Relaxed structures: CsInBr3

Films of CsInBr3 with (110) faces were cut to different thicknesses. Each has the bulk's composition, and bare surfaces. The in-plane lattice was held at the bulk's, and all atoms relaxed.

CsInBr3 (Fm-3m), relaxed in HSE06:
{"group": "Fm-3m", "cell": {"a": 11.634}, "sites": [["Br", "24e", 0, 0, 0.2319], ["Cs", "8c", 0.25, 0.25, 0.25], ["In", "4a", 0, 0, 0], ["In", "4b", 0, 0, 0.5]]}

CsInBr3 (Fm-3m), relaxed in r2SCAN+rVV10:
{"group": "Fm-3m", "cell": {"a": 11.391}, "sites": [["Br", "24e", 0, 0, 0.2365], ["Cs", "8c", 0.25, 0.25, 0.25], ["In", "4a", 0, 0, 0], ["In", "4b", 0, 0, 0.5]]}

The (110) surface of CsInBr3 (Fm-3m), 8.0 Å film, relaxed in HSE06:
20
Lattice="8.2271 0 0 0 11.6349 0 0 0 20.8365" pbc="T T F"
Br 2.081 5.817 6.864
Br 6.146 5.817 6.864
In 4.114 0 8.171
In 4.114 5.817 8.475
Cs 0 3.309 8.638
Cs 0 8.326 8.638
Br 4.114 3.131 8.659
Br 4.114 8.504 8.659
Br 1.867 0 10.131
Br 6.36 0 10.131
Br 2.247 5.817 10.706
Br 5.98 5.817 10.706
Cs 4.114 2.509 12.199
Br 0 2.687 12.177
Br 0 8.948 12.177
Cs 4.114 9.126 12.199
In 0 0 12.362
In 0 5.817 12.666
Br 2.033 0 13.972
Br 6.195 0 13.972

The (110) surface of CsInBr3 (Fm-3m), 8.0 Å film, relaxed in PBEsol:
20
Lattice="8.039 0 0 0 11.3688 0 0 0 20.8365" pbc="T T F"
Br 1.972 5.684 6.894
Br 6.067 5.684 6.894
In 4.019 0 8.198
In 4.019 5.684 8.481
Br 4.019 3 8.642
Br 4.019 8.369 8.642
Cs 0 3.229 8.702
Cs 0 8.139 8.702
Br 1.832 0 10.136
Br 6.207 0 10.136
Br 2.187 5.684 10.7
Br 5.852 5.684 10.7
Cs 4.019 2.455 12.135
Cs 4.019 8.914 12.135
Br 0 2.685 12.194
Br 0 8.684 12.194
In 0 0 12.355
In 0 5.684 12.638
Br 2.048 0 13.943
Br 5.991 0 13.943

The (110) surface of CsInBr3 (Fm-3m), 8.0 Å film, relaxed in r2SCAN:
20
Lattice="8.1496 0 0 0 11.5252 0 0 0 20.8365" pbc="T T F"
Br 2.04 5.763 6.854
Br 6.11 5.763 6.854
In 4.075 0 8.157
In 4.075 5.763 8.468
Cs 0 3.248 8.636
Cs 0 8.277 8.636
Br 4.075 3.079 8.664
Br 4.075 8.446 8.664
Br 1.876 0 10.134
Br 6.273 0 10.134
Br 2.198 5.763 10.703
Br 5.951 5.763 10.703
Cs 4.075 2.515 12.2
Br 0 2.684 12.173
Br 0 8.842 12.173
Cs 4.075 9.011 12.2
In 0 0 12.368
In 0 5.763 12.68
Br 2.035 0 13.983
Br 6.114 0 13.983

The (110) surface of CsInBr3 (Fm-3m), 8.0 Å film, relaxed in r2SCAN+rVV10:
20
Lattice="8.0545 0 0 0 11.3908 0 0 0 20.8365" pbc="T T F"
Br 1.996 5.695 6.874
Br 6.058 5.695 6.874
In 4.027 0 8.12
In 4.027 5.695 8.485
Br 4.027 3.024 8.675
Cs 0 3.193 8.657
Cs 0 8.198 8.657
Br 4.027 8.367 8.675
Br 1.863 0 10.129
Br 6.191 0 10.129
Br 2.164 5.695 10.707
Br 5.891 5.695 10.707
Cs 4.027 2.503 12.18
Br 0 2.672 12.161
Br 0 8.719 12.161
Cs 4.027 8.888 12.18
In 0 0 12.351
In 0 5.695 12.716
Br 2.031 0 13.963
Br 6.023 0 13.963

The (110) surface of CsInBr3 (Fm-3m), 12.1 Å film, relaxed in HSE06:
30
Lattice="8.2271 0 0 0 11.6349 0 0 0 24.8552" pbc="T T F"
Br 2.103 5.817 6.613
Br 6.124 5.817 6.613
In 4.114 5.817 8.253
In 4.114 0 8.351
Br 4.114 3.084 8.538
Br 4.114 8.551 8.538
Cs 0 3.399 8.569
Cs 0 8.236 8.569
Br 2.261 5.817 10.36
Br 5.966 5.817 10.36
Br 1.909 0 10.462
Br 6.318 0 10.462
In 0 0 12.428
Br 0 2.663 12.428
Cs 4.114 3.042 12.428
In 0 5.817 12.428
Cs 4.114 8.592 12.428
Br 0 8.971 12.428
Br 1.909 0 14.393
Br 6.318 0 14.393
Br 2.261 5.817 14.496
Br 5.966 5.817 14.496
Br 4.114 3.084 16.317
Cs 0 3.399 16.286
Cs 0 8.236 16.286
Br 4.114 8.551 16.317
In 4.114 0 16.504
In 4.114 5.817 16.602
Br 2.103 5.817 18.242
Br 6.124 5.817 18.242

The (110) surface of CsInBr3 (Fm-3m), 12.1 Å film, relaxed in PBEsol:
30
Lattice="8.039 0 0 0 11.3688 0 0 0 24.8552" pbc="T T F"
Br 1.982 5.684 6.721
Br 6.057 5.684 6.721
In 4.019 5.684 8.325
In 4.019 0 8.381
Br 4.019 2.977 8.643
Br 4.019 8.392 8.643
Cs 0 3.299 8.69
Cs 0 8.07 8.69
Br 1.903 0 10.458
Br 6.136 0 10.458
Br 2.185 5.684 10.455
Br 5.854 5.684 10.455
In 0 0 12.428
Br 0 2.681 12.428
Cs 4.019 2.944 12.428
In 0 5.684 12.428
Cs 4.019 8.425 12.428
Br 0 8.687 12.428
Br 1.903 0 14.397
Br 6.136 0 14.397
Br 2.185 5.684 14.4
Br 5.854 5.684 14.4
Br 4.019 2.977 16.212
Cs 0 3.299 16.165
Cs 0 8.07 16.165
Br 4.019 8.392 16.212
In 4.019 0 16.475
In 4.019 5.684 16.53
Br 1.982 5.684 18.134
Br 6.057 5.684 18.134

The (110) surface of CsInBr3 (Fm-3m), 12.1 Å film, relaxed in r2SCAN:
30
Lattice="8.1496 0 0 0 11.5252 0 0 0 24.8552" pbc="T T F"
Br 2.056 5.763 6.655
Br 6.094 5.763 6.655
In 4.075 0 8.312
In 4.075 5.763 8.295
Br 4.075 3.033 8.603
Cs 0 3.321 8.62
Cs 0 8.204 8.62
Br 4.075 8.492 8.603
Br 2.223 5.763 10.408
Br 5.927 5.763 10.408
Br 1.927 0 10.457
Br 6.223 0 10.457
In 0 0 12.428
Br 0 2.671 12.428
Cs 4.075 2.968 12.428
In 0 5.763 12.428
Cs 4.075 8.557 12.428
Br 0 8.854 12.428
Br 1.927 0 14.398
Br 6.223 0 14.398
Br 2.223 5.763 14.448
Br 5.927 5.763 14.448
Cs 0 3.321 16.235
Cs 0 8.204 16.235
Br 4.075 3.033 16.252
Br 4.075 8.492 16.252
In 4.075 0 16.543
In 4.075 5.763 16.56
Br 2.056 5.763 18.2
Br 6.094 5.763 18.2

The (110) surface of CsInBr3 (Fm-3m), 12.1 Å film, relaxed in r2SCAN+rVV10:
30
Lattice="8.0545 0 0 0 11.3908 0 0 0 24.8552" pbc="T T F"
Br 2.004 5.695 6.711
Br 6.051 5.695 6.711
In 4.027 0 8.263
In 4.027 5.695 8.333
Br 4.027 2.982 8.668
Cs 0 3.249 8.689
Cs 0 8.141 8.689
Br 4.027 8.409 8.668
Br 2.193 5.695 10.448
Br 5.862 5.695 10.448
Br 1.926 0 10.461
Br 6.129 0 10.461
In 0 0 12.428
Br 0 2.665 12.428
Cs 4.027 2.897 12.428
In 0 5.695 12.428
Cs 4.027 8.494 12.428
Br 0 8.726 12.428
Br 1.926 0 14.394
Br 6.129 0 14.394
Br 2.193 5.695 14.407
Br 5.862 5.695 14.407
Br 4.027 2.982 16.187
Cs 0 3.249 16.166
Cs 0 8.141 16.166
Br 4.027 8.409 16.187
In 4.027 5.695 16.522
In 4.027 0 16.592
Br 2.004 5.695 18.144
Br 6.051 5.695 18.144

The (110) surface of CsInBr3 (Fm-3m), 16.1 Å film, relaxed in HSE06:
40
Lattice="8.2271 0 0 0 11.6349 0 0 0 28.8739" pbc="T T F"
Br 2.105 5.817 6.696
Br 6.122 5.817 6.696
In 4.114 0 8.129
In 4.114 5.817 8.339
Br 4.114 3.098 8.601
Cs 0 3.368 8.563
Cs 0 8.266 8.563
Br 4.114 8.537 8.601
Br 1.865 0 10.142
Br 6.362 0 10.142
Br 2.258 5.817 10.473
Br 5.969 5.817 10.473
In 0 0 12.168
Br 0 2.685 12.218
Br 0 8.95 12.218
Cs 4.114 2.951 12.351
Cs 4.114 8.684 12.351
In 0 5.817 12.532
Br 1.948 0 14.004
Br 6.279 0 14.004
Br 2.165 5.817 14.87
Br 6.062 5.817 14.87
In 4.114 0 16.342
Cs 0 2.866 16.523
Cs 0 8.769 16.523
Br 4.114 3.133 16.656
In 4.114 5.817 16.706
Br 4.114 8.502 16.656
Br 1.856 0 18.401
Br 6.371 0 18.401
Br 2.249 5.817 18.731
Br 5.979 5.817 18.731
Cs 4.114 2.449 20.31
Br 0 2.719 20.273
Br 0 8.915 20.273
Cs 4.114 9.186 20.31
In 0 0 20.535
In 0 5.817 20.745
Br 2.008 0 22.178
Br 6.219 0 22.178

The (110) surface of CsInBr3 (Fm-3m), 16.1 Å film, relaxed in PBEsol:
40
Lattice="8.039 0 0 0 11.3688 0 0 0 28.8739" pbc="T T F"
Br 1.989 5.684 6.862
Br 6.05 5.684 6.862
In 4.019 0 8.217
In 4.019 5.684 8.471
Br 4.019 2.981 8.763
Cs 0 3.274 8.756
Cs 0 8.095 8.756
Br 4.019 8.388 8.763
Br 1.86 0 10.227
Br 6.179 0 10.227
Br 2.187 5.684 10.619
Br 5.852 5.684 10.619
In 0 0 12.241
Br 0 2.694 12.354
Cs 4.019 2.878 12.448
Cs 4.019 8.491 12.448
Br 0 8.675 12.354
In 0 5.684 12.58
Br 1.949 0 14.095
Br 6.09 0 14.095
Br 2.07 5.684 14.779
Br 5.969 5.684 14.779
In 4.019 0 16.293
Cs 0 2.807 16.426
Cs 0 8.562 16.426
Br 4.019 2.99 16.52
Br 4.019 8.379 16.52
In 4.019 5.684 16.633
Br 1.833 0 18.255
Br 6.206 0 18.255
Br 2.159 5.684 18.647
Br 5.88 5.684 18.647
Cs 4.019 2.411 20.118
Br 0 2.704 20.111
Br 0 8.665 20.111
Cs 4.019 8.958 20.118
In 0 0 20.403
In 0 5.684 20.657
Br 2.031 0 22.012
Br 6.008 0 22.012

The (110) surface of CsInBr3 (Fm-3m), 16.1 Å film, relaxed in r2SCAN:
40
Lattice="8.1496 0 0 0 11.5252 0 0 0 28.8739" pbc="T T F"
Br 2.06 5.763 6.742
Br 6.089 5.763 6.742
In 4.075 0 8.138
In 4.075 5.763 8.386
Cs 0 3.3 8.625
Cs 0 8.225 8.625
Br 4.075 3.044 8.675
Br 4.075 8.481 8.675
Br 1.888 0 10.197
Br 6.262 0 10.197
Br 2.219 5.763 10.524
Br 5.931 5.763 10.524
In 0 0 12.208
Br 0 2.693 12.285
Br 0 8.833 12.285
Cs 4.075 2.928 12.428
Cs 4.075 8.598 12.428
In 0 5.763 12.533
Br 1.943 0 14.069
Br 6.207 0 14.069
Br 2.132 5.763 14.805
Br 6.017 5.763 14.805
In 4.075 0 16.341
Cs 0 2.835 16.446
Cs 0 8.69 16.446
Br 4.075 3.07 16.589
Br 4.075 8.455 16.589
In 4.075 5.763 16.666
Br 1.856 0 18.35
Br 6.294 0 18.35
Br 2.187 5.763 18.677
Br 5.963 5.763 18.677
Cs 4.075 2.463 20.249
Br 0 2.719 20.199
Br 0 8.806 20.199
Cs 4.075 9.063 20.249
In 0 0 20.488
In 0 5.763 20.736
Br 2.014 0 22.132
Br 6.135 0 22.132

The (110) surface of CsInBr3 (Fm-3m), 16.1 Å film, relaxed in r2SCAN+rVV10:
40
Lattice="8.0545 0 0 0 11.3908 0 0 0 28.8739" pbc="T T F"
Br 2.01 5.695 6.821
Br 6.044 5.695 6.821
In 4.027 0 8.125
In 4.027 5.695 8.45
Cs 0 3.237 8.719
Cs 0 8.153 8.719
Br 4.027 2.988 8.766
Br 4.027 8.402 8.766
Br 1.893 0 10.244
Br 6.162 0 10.244
Br 2.191 5.695 10.586
Br 5.864 5.695 10.586
In 0 0 12.229
Br 0 2.685 12.345
Br 0 8.706 12.345
Cs 4.027 2.893 12.489
Cs 4.027 8.498 12.489
In 0 5.695 12.561
Br 1.93 0 14.104
Br 6.125 0 14.104
Br 2.098 5.695 14.77
Br 5.957 5.695 14.77
In 4.027 0 16.313
Cs 0 2.802 16.385
Cs 0 8.588 16.385
Br 4.027 3.01 16.529
Br 4.027 8.38 16.529
In 4.027 5.695 16.645
Br 1.836 0 18.288
Br 6.218 0 18.288
Br 2.135 5.695 18.63
Br 5.92 5.695 18.63
Br 0 2.707 20.108
Br 0 8.684 20.108
Cs 4.027 2.458 20.155
Cs 4.027 8.933 20.155
In 0 0 20.424
In 0 5.695 20.749
Br 2.017 0 22.053
Br 6.038 0 22.053
